Relaxed structures: Sr2Zn3O5

Films of Sr2Zn3O5 with (010) faces were cut to different thicknesses. Each has the bulk's composition, and bare surfaces. Indices refer to the conventional cell of the ordered crystal (Immm). The in-plane lattice was held at the bulk's, and all atoms relaxed.

Sr2Zn3O5 (Immm), relaxed in r2SCAN+D3(BJ):
{"group": "Immm", "cell": {"a": 3.339, "b": 4.182, "c": 18.259}, "sites": [["O", "2d", 0, 0.5, 0], ["O", "4i", 0, 0, 0.1061], ["O", "4j", 0, 0.5, 0.2219], ["Sr", "4i", 0, 0, 0.3931], ["Zn", "2a", 0, 0, 0], ["Zn", "4i", 0, 0, 0.2145]]}

The (010) surface of Sr2Zn3O5 (Immm), 4.2 Å film, relaxed in HSE06:
20
Lattice="18.3168 0 0 0 3.3645 0 0 0 15.0967" pbc="T T F"
O 0 0 6.193
O 4.206 0 6.373
O 14.11 0 6.373
Sr 1.953 1.682 6.426
Sr 16.364 1.682 6.426
Zn 5.303 1.682 6.587
Zn 13.013 1.682 6.587
O 7.273 1.682 6.834
O 11.043 1.682 6.834
Zn 9.158 1.682 6.874
Zn 0 0 8.222
O 1.885 0 8.263
O 16.432 0 8.263
Zn 3.855 0 8.51
Zn 14.462 0 8.51
Sr 7.206 0 8.671
Sr 11.111 0 8.671
O 4.952 1.682 8.724
O 13.365 1.682 8.724
O 9.158 1.682 8.903

The (010) surface of Sr2Zn3O5 (Immm), 4.2 Å film, relaxed in PBEsol:
20
Lattice="18.2354 0 0 0 3.3385 0 0 0 15.0967" pbc="T T F"
O 0 0 6.198
O 4.177 0 6.37
O 14.059 0 6.37
Sr 1.945 1.669 6.434
Sr 16.29 1.669 6.434
Zn 5.278 1.669 6.591
Zn 12.957 1.669 6.591
O 7.236 1.669 6.84
O 10.999 1.669 6.84
Zn 9.118 1.669 6.871
Zn 0 0 8.226
O 1.882 0 8.256
O 16.354 0 8.256
Zn 3.84 0 8.506
Zn 14.396 0 8.506
Sr 7.172 0 8.663
Sr 11.063 0 8.663
O 4.941 1.669 8.727
O 13.295 1.669 8.727
O 9.118 1.669 8.899

The (010) surface of Sr2Zn3O5 (Immm), 4.2 Å film, relaxed in r2SCAN:
20
Lattice="18.292 0 0 0 3.3604 0 0 0 15.0967" pbc="T T F"
O 0 0 6.185
O 4.205 0 6.375
O 14.087 0 6.375
Sr 1.958 1.68 6.414
Sr 16.334 1.68 6.414
Zn 5.302 1.68 6.591
Zn 12.99 1.68 6.591
O 7.263 1.68 6.841
O 11.029 1.68 6.841
Zn 9.146 1.68 6.882
Zn 0 0 8.214
O 1.883 0 8.256
O 16.409 0 8.256
Zn 3.844 0 8.505
Zn 14.448 0 8.505
Sr 7.188 0 8.683
Sr 11.104 0 8.683
O 4.941 1.68 8.722
O 13.351 1.68 8.722
O 9.146 1.68 8.912

The (010) surface of Sr2Zn3O5 (Immm), 4.2 Å film, relaxed in r2SCAN+D3(BJ):
20
Lattice="18.2527 0 0 0 3.339 0 0 0 15.0967" pbc="T T F"
O 0 0 6.187
O 4.187 0 6.371
O 14.066 0 6.371
Sr 1.956 1.67 6.41
Sr 16.297 1.67 6.41
Zn 5.292 1.67 6.586
Zn 12.961 1.67 6.586
O 7.247 1.67 6.835
O 11.006 1.67 6.835
Zn 9.126 1.67 6.877
Zn 0 0 8.22
O 1.879 0 8.261
O 16.373 0 8.261
Zn 3.835 0 8.511
Zn 14.418 0 8.511
Sr 7.171 0 8.687
Sr 11.082 0 8.687
O 4.939 1.67 8.725
O 13.313 1.67 8.725
O 9.126 1.67 8.91

The (010) surface of Sr2Zn3O5 (Immm), 6.3 Å film, relaxed in HSE06:
30
Lattice="18.3168 0 0 0 3.3645 0 0 0 17.1933" pbc="T T F"
O 4.161 0 6.354
O 14.156 0 6.354
Zn 5.373 1.682 6.416
Zn 12.944 1.682 6.416
O 7.288 1.682 6.541
Zn 9.158 1.682 6.546
O 11.029 1.682 6.541
O 0 0 6.693
Sr 2.09 1.682 6.695
Sr 16.227 1.682 6.695
Zn 0 0 8.597
O 2.148 0 8.597
Zn 4.133 0 8.597
Sr 7.277 0 8.597
Sr 11.039 0 8.597
Zn 14.184 0 8.597
O 16.169 0 8.597
O 5.139 1.682 8.597
O 9.158 1.682 8.597
O 13.177 1.682 8.597
O 0 0 10.5
Sr 2.09 1.682 10.498
Sr 16.227 1.682 10.498
Zn 9.158 1.682 10.648
O 7.288 1.682 10.652
O 11.029 1.682 10.652
O 4.161 0 10.839
O 14.156 0 10.839
Zn 5.373 1.682 10.777
Zn 12.944 1.682 10.777

The (010) surface of Sr2Zn3O5 (Immm), 6.3 Å film, relaxed in PBEsol:
30
Lattice="18.2354 0 0 0 3.3385 0 0 0 17.1933" pbc="T T F"
O 4.14 0 6.36
O 14.096 0 6.36
Zn 5.353 1.669 6.418
Zn 12.882 1.669 6.418
Zn 9.118 1.669 6.542
O 7.256 1.669 6.559
O 10.979 1.669 6.559
O 0 0 6.704
Sr 2.088 1.669 6.716
Sr 16.148 1.669 6.716
Zn 0 0 8.597
O 2.148 0 8.597
Zn 4.125 0 8.597
Sr 7.25 0 8.597
Sr 10.986 0 8.597
Zn 14.111 0 8.597
O 16.087 0 8.597
O 5.138 1.669 8.597
O 9.118 1.669 8.597
O 13.097 1.669 8.597
O 0 0 10.49
Sr 2.088 1.669 10.478
Sr 16.148 1.669 10.478
O 7.256 1.669 10.634
O 10.979 1.669 10.634
Zn 9.118 1.669 10.651
O 4.14 0 10.833
O 14.096 0 10.833
Zn 5.353 1.669 10.775
Zn 12.882 1.669 10.775

The (010) surface of Sr2Zn3O5 (Immm), 6.3 Å film, relaxed in r2SCAN:
30
Lattice="18.292 0 0 0 3.3604 0 0 0 17.1933" pbc="T T F"
O 4.166 0 6.361
O 14.126 0 6.361
Zn 5.372 1.68 6.419
Zn 12.92 1.68 6.419
O 7.28 1.68 6.546
Zn 9.146 1.68 6.546
O 11.012 1.68 6.546
O 0 0 6.699
Sr 2.093 1.68 6.696
Sr 16.199 1.68 6.696
Zn 0 0 8.597
O 2.151 0 8.597
Zn 4.131 0 8.597
Sr 7.265 0 8.597
Sr 11.027 0 8.597
Zn 14.161 0 8.597
O 16.141 0 8.597
O 5.137 1.68 8.597
O 9.146 1.68 8.597
O 13.155 1.68 8.597
O 0 0 10.494
Sr 2.093 1.68 10.497
Sr 16.199 1.68 10.497
O 7.28 1.68 10.647
Zn 9.146 1.68 10.648
O 11.012 1.68 10.647
O 4.166 0 10.833
O 14.126 0 10.833
Zn 5.372 1.68 10.774
Zn 12.92 1.68 10.774

The (010) surface of Sr2Zn3O5 (Immm), 6.3 Å film, relaxed in r2SCAN+D3(BJ):
30
Lattice="18.2527 0 0 0 3.339 0 0 0 17.1933" pbc="T T F"
O 4.148 0 6.358
O 14.105 0 6.358
Zn 5.358 1.67 6.417
Zn 12.895 1.67 6.417
O 7.263 1.67 6.545
Zn 9.126 1.67 6.545
O 10.99 1.67 6.545
O 0 0 6.695
Sr 2.083 1.67 6.691
Sr 16.169 1.67 6.691
Zn 0 0 8.597
O 2.141 0 8.597
Zn 4.117 0 8.597
Sr 7.247 0 8.597
Sr 11.006 0 8.597
Zn 14.136 0 8.597
O 16.112 0 8.597
O 5.13 1.67 8.597
O 9.126 1.67 8.597
O 13.122 1.67 8.597
O 0 0 10.498
Sr 2.083 1.67 10.502
Sr 16.169 1.67 10.502
O 7.263 1.67 10.649
Zn 9.126 1.67 10.648
O 10.99 1.67 10.649
O 4.148 0 10.835
O 14.105 0 10.835
Zn 5.358 1.67 10.776
Zn 12.895 1.67 10.776

The (010) surface of Sr2Zn3O5 (Immm), 8.4 Å film, relaxed in HSE06:
40
Lattice="18.3168 0 0 0 3.3645 0 0 0 19.29" pbc="T T F"
O 4.288 0 6.291
O 14.029 0 6.291
O 0 0 6.488
Zn 5.4 1.682 6.45
Zn 12.916 1.682 6.45
Sr 2.042 1.682 6.567
Sr 16.275 1.682 6.567
O 7.349 1.682 6.735
Zn 9.158 1.682 6.658
O 10.968 1.682 6.735
Zn 0 0 8.419
O 2.107 0 8.371
O 16.21 0 8.371
Zn 4.055 0 8.498
Zn 14.262 0 8.498
O 5.134 1.682 8.589
O 13.182 1.682 8.589
Sr 7.208 0 8.722
Sr 11.109 0 8.722
O 9.158 1.682 8.967
O 0 0 10.323
Sr 1.951 1.682 10.568
Sr 16.366 1.682 10.568
O 4.024 0 10.701
O 14.293 0 10.701
Zn 5.104 1.682 10.792
Zn 13.213 1.682 10.792
O 7.051 1.682 10.919
Zn 9.158 1.682 10.871
O 11.266 1.682 10.919
Zn 0 0 12.632
O 1.809 0 12.555
O 16.508 0 12.555
Sr 7.116 0 12.723
Sr 11.2 0 12.723
Zn 3.758 0 12.84
Zn 14.559 0 12.84
O 9.158 1.682 12.802
O 4.871 1.682 12.999
O 13.446 1.682 12.999

The (010) surface of Sr2Zn3O5 (Immm), 8.4 Å film, relaxed in PBEsol:
40
Lattice="18.2354 0 0 0 3.3385 0 0 0 19.29" pbc="T T F"
O 4.27 0 6.295
O 13.965 0 6.295
O 0 0 6.496
Zn 5.385 1.669 6.462
Zn 12.851 1.669 6.462
Sr 2.041 1.669 6.584
Sr 16.194 1.669 6.584
Zn 9.118 1.669 6.673
O 7.317 1.669 6.771
O 10.919 1.669 6.771
Zn 0 0 8.412
O 2.107 0 8.37
O 16.129 0 8.37
Zn 4.043 0 8.496
Zn 14.192 0 8.496
O 5.128 1.669 8.598
O 13.107 1.669 8.598
Sr 7.178 0 8.745
Sr 11.058 0 8.745
O 9.118 1.669 8.986
O 0 0 10.304
Sr 1.94 1.669 10.545
Sr 16.295 1.669 10.545
O 3.989 0 10.692
O 14.246 0 10.692
Zn 5.074 1.669 10.794
Zn 13.161 1.669 10.794
O 7.011 1.669 10.92
Zn 9.118 1.669 10.878
O 11.225 1.669 10.92
O 1.801 0 12.519
O 16.434 0 12.519
Zn 0 0 12.617
Sr 7.076 0 12.706
Sr 11.159 0 12.706
Zn 3.733 0 12.828
Zn 14.502 0 12.828
O 9.118 1.669 12.794
O 4.848 1.669 12.995
O 13.388 1.669 12.995

The (010) surface of Sr2Zn3O5 (Immm), 8.4 Å film, relaxed in r2SCAN:
40
Lattice="18.292 0 0 0 3.3604 0 0 0 19.29" pbc="T T F"
O 4.289 0 6.298
O 14.003 0 6.298
O 0 0 6.487
Zn 5.402 1.68 6.461
Zn 12.89 1.68 6.461
Sr 2.052 1.68 6.562
Sr 16.24 1.68 6.562
Zn 9.146 1.68 6.672
O 7.34 1.68 6.751
O 10.952 1.68 6.751
Zn 0 0 8.409
O 2.11 0 8.373
O 16.182 0 8.373
Zn 4.051 0 8.5
Zn 14.241 0 8.5
O 5.126 1.68 8.593
O 13.166 1.68 8.593
Sr 7.197 0 8.741
Sr 11.095 0 8.741
O 9.146 1.68 8.982
O 0 0 10.308
Sr 1.949 1.68 10.548
Sr 16.343 1.68 10.548
O 4.02 0 10.697
O 14.272 0 10.697
Zn 5.095 1.68 10.79
Zn 13.197 1.68 10.79
O 7.036 1.68 10.917
Zn 9.146 1.68 10.881
O 11.256 1.68 10.917
O 1.806 0 12.539
O 16.486 0 12.539
Zn 0 0 12.618
Sr 7.094 0 12.728
Sr 11.198 0 12.728
Zn 3.744 0 12.829
Zn 14.548 0 12.829
O 9.146 1.68 12.803
O 4.857 1.68 12.992
O 13.435 1.68 12.992

The (010) surface of Sr2Zn3O5 (Immm), 8.4 Å film, relaxed in r2SCAN+D3(BJ):
40
Lattice="18.2527 0 0 0 3.339 0 0 0 19.29" pbc="T T F"
O 4.265 0 6.299
O 13.988 0 6.299
O 0 0 6.491
Zn 5.387 1.67 6.462
Zn 12.866 1.67 6.462
Sr 2.047 1.67 6.563
Sr 16.206 1.67 6.563
O 7.321 1.67 6.748
Zn 9.126 1.67 6.673
O 10.932 1.67 6.748
Zn 0 0 8.416
O 2.1 0 8.382
O 16.153 0 8.382
Zn 4.037 0 8.504
Zn 14.215 0 8.504
O 5.119 1.67 8.593
O 13.134 1.67 8.593
Sr 7.182 0 8.742
Sr 11.071 0 8.742
O 9.126 1.67 8.974
O 0 0 10.316
Sr 1.945 1.67 10.548
Sr 16.308 1.67 10.548
O 4.007 0 10.697
O 14.245 0 10.697
Zn 5.089 1.67 10.786
Zn 13.164 1.67 10.786
O 7.027 1.67 10.908
Zn 9.126 1.67 10.874
O 11.226 1.67 10.908
O 1.805 0 12.542
O 16.447 0 12.542
Zn 0 0 12.617
Sr 7.08 0 12.727
Sr 11.173 0 12.727
Zn 3.739 0 12.828
Zn 14.513 0 12.828
O 9.126 1.67 12.799
O 4.862 1.67 12.991
O 13.391 1.67 12.991
